Relaxed structures: Mg2TiSiN4

Biaxial strain was applied to Mg2TiSiN4 in the (001) plane. Positive strain is tensile. Indices refer to the conventional cell of the ordered crystal (Pmn21). The atoms and the rest of the lattice relaxed, so that the only stress is the imposed one.

Mg2TiSiN4 (Pmn21), +0.5% biaxial strain in the (001) plane, relaxed in HSE06 (VASP):
{"group": "Pmn2_1", "cell": {"a": 6.396, "b": 5.712, "c": 5.018}, "sites": [["Mg", "4b", 0.2488, 0.83, 0.9979], ["N", "2a", 0, 0.3527, 0.3588], ["N", "2a", 0, 0.6196, 0.8807], ["N", "4b", 0.234, 0.1898, 0.9205], ["Si", "2a", 0, 0.3346, 0.0113], ["Ti", "2a", 0, 0.6538, 0.5057]]}

Mg2TiSiN4 (Pmn21), +0.5% biaxial strain in the (001) plane, relaxed in PBEsol (VASP):
{"group": "Pmn2_1", "cell": {"a": 6.424, "b": 5.721, "c": 5.013}, "sites": [["Mg", "4b", 0.2485, 0.8298, 0.9974], ["N", "2a", 0, 0.3524, 0.3604], ["N", "2a", 0, 0.6204, 0.881], ["N", "4b", 0.2341, 0.1893, 0.9208], ["Si", "2a", 0, 0.3343, 0.0109], ["Ti", "2a", 0, 0.6551, 0.5046]]}

Mg2TiSiN4 (Pmn21), +0.5% biaxial strain in the (001) plane, relaxed in r2SCAN (VASP):
{"group": "Pmn2_1", "cell": {"a": 6.417, "b": 5.717, "c": 5.021}, "sites": [["Mg", "4b", 0.2486, 0.8303, 0.9978], ["N", "2a", 0, 0.3504, 0.3592], ["N", "2a", 0, 0.6202, 0.883], ["N", "4b", 0.2332, 0.1891, 0.9195], ["Si", "2a", 0, 0.3341, 0.0114], ["Ti", "2a", 0, 0.6541, 0.505]]}

Mg2TiSiN4 (Pmn21), +1% biaxial strain in the (001) plane, relaxed in HSE06 (VASP):
{"group": "Pmn2_1", "cell": {"a": 6.428, "b": 5.74, "c": 4.991}, "sites": [["Mg", "4b", 0.2488, 0.8302, 0.996], ["N", "2a", 0, 0.3527, 0.3605], ["N", "2a", 0, 0.6194, 0.8816], ["N", "4b", 0.2337, 0.1904, 0.9216], ["Si", "2a", 0, 0.3347, 0.0112], ["Ti", "2a", 0, 0.6536, 0.5048]]}

Mg2TiSiN4 (Pmn21), +1% biaxial strain in the (001) plane, relaxed in PBEsol (VASP):
{"group": "Pmn2_1", "cell": {"a": 6.456, "b": 5.749, "c": 4.983}, "sites": [["Mg", "4b", 0.2485, 0.83, 0.9954], ["N", "2a", 0, 0.3524, 0.3623], ["N", "2a", 0, 0.6202, 0.8821], ["N", "4b", 0.2339, 0.1899, 0.922], ["Si", "2a", 0, 0.3344, 0.0107], ["Ti", "2a", 0, 0.6549, 0.5035]]}

Mg2TiSiN4 (Pmn21), +1% biaxial strain in the (001) plane, relaxed in r2SCAN (VASP):
{"group": "Pmn2_1", "cell": {"a": 6.449, "b": 5.746, "c": 4.993}, "sites": [["Mg", "4b", 0.2486, 0.8304, 0.9959], ["N", "2a", 0, 0.3505, 0.361], ["N", "2a", 0, 0.62, 0.884], ["N", "4b", 0.2329, 0.1897, 0.9206], ["Si", "2a", 0, 0.3342, 0.0113], ["Ti", "2a", 0, 0.6539, 0.504]]}

Mg2TiSiN4 (Pmn21), +1.5% biaxial strain in the (001) plane, relaxed in HSE06 (VASP):
{"group": "Pmn2_1", "cell": {"a": 6.459, "b": 5.768, "c": 4.961}, "sites": [["Mg", "4b", 0.2488, 0.8304, 0.994], ["N", "2a", 0, 0.3528, 0.3625], ["N", "2a", 0, 0.6192, 0.8827], ["N", "4b", 0.2335, 0.191, 0.9227], ["Si", "2a", 0, 0.3347, 0.011], ["Ti", "2a", 0, 0.6535, 0.5037]]}

Mg2TiSiN4 (Pmn21), +1.5% biaxial strain in the (001) plane, relaxed in PBEsol (VASP):
{"group": "Pmn2_1", "cell": {"a": 6.488, "b": 5.777, "c": 4.951}, "sites": [["Mg", "4b", 0.2485, 0.8303, 0.9931], ["N", "2a", 0, 0.3524, 0.3644], ["N", "2a", 0, 0.6201, 0.8833], ["N", "4b", 0.2336, 0.1905, 0.9233], ["Si", "2a", 0, 0.3345, 0.0105], ["Ti", "2a", 0, 0.6547, 0.5024]]}

Mg2TiSiN4 (Pmn21), +1.5% biaxial strain in the (001) plane, relaxed in r2SCAN (VASP):
{"group": "Pmn2_1", "cell": {"a": 6.481, "b": 5.774, "c": 4.964}, "sites": [["Mg", "4b", 0.2486, 0.8306, 0.9939], ["N", "2a", 0, 0.3506, 0.3629], ["N", "2a", 0, 0.6198, 0.885], ["N", "4b", 0.2327, 0.1902, 0.9218], ["Si", "2a", 0, 0.3343, 0.0111], ["Ti", "2a", 0, 0.6538, 0.5029]]}

Mg2TiSiN4 (Pmn21), +1.5% biaxial strain in the (001) plane, other dimensions held, relaxed in HSE06 (VASP):
{"group": "Pmn2_1", "cell": {"a": 6.459, "b": 5.768, "c": 5.044}, "sites": [["Mg", "4b", 0.249, 0.8293, 0.997], ["N", "2a", 0, 0.3539, 0.3586], ["N", "2a", 0, 0.6184, 0.8799], ["N", "4b", 0.2338, 0.1912, 0.9218], ["Si", "2a", 0, 0.3349, 0.0114], ["Ti", "2a", 0, 0.6532, 0.5059]]}

Mg2TiSiN4 (Pmn21), +1.5% biaxial strain in the (001) plane, other dimensions held, relaxed in PBEsol (VASP):
{"group": "Pmn2_1", "cell": {"a": 6.488, "b": 5.777, "c": 5.041}, "sites": [["Mg", "4b", 0.2487, 0.8291, 0.9966], ["N", "2a", 0, 0.3537, 0.36], ["N", "2a", 0, 0.6191, 0.8801], ["N", "4b", 0.2339, 0.1907, 0.922], ["Si", "2a", 0, 0.3346, 0.011], ["Ti", "2a", 0, 0.6544, 0.5049]]}

Mg2TiSiN4 (Pmn21), +1.5% biaxial strain in the (001) plane, other dimensions held, relaxed in r2SCAN (VASP):
{"group": "Pmn2_1", "cell": {"a": 6.481, "b": 5.774, "c": 5.047}, "sites": [["Mg", "4b", 0.2488, 0.8296, 0.997], ["N", "2a", 0, 0.3517, 0.359], ["N", "2a", 0, 0.619, 0.8822], ["N", "4b", 0.233, 0.1904, 0.9207], ["Si", "2a", 0, 0.3345, 0.0115], ["Ti", "2a", 0, 0.6534, 0.5052]]}
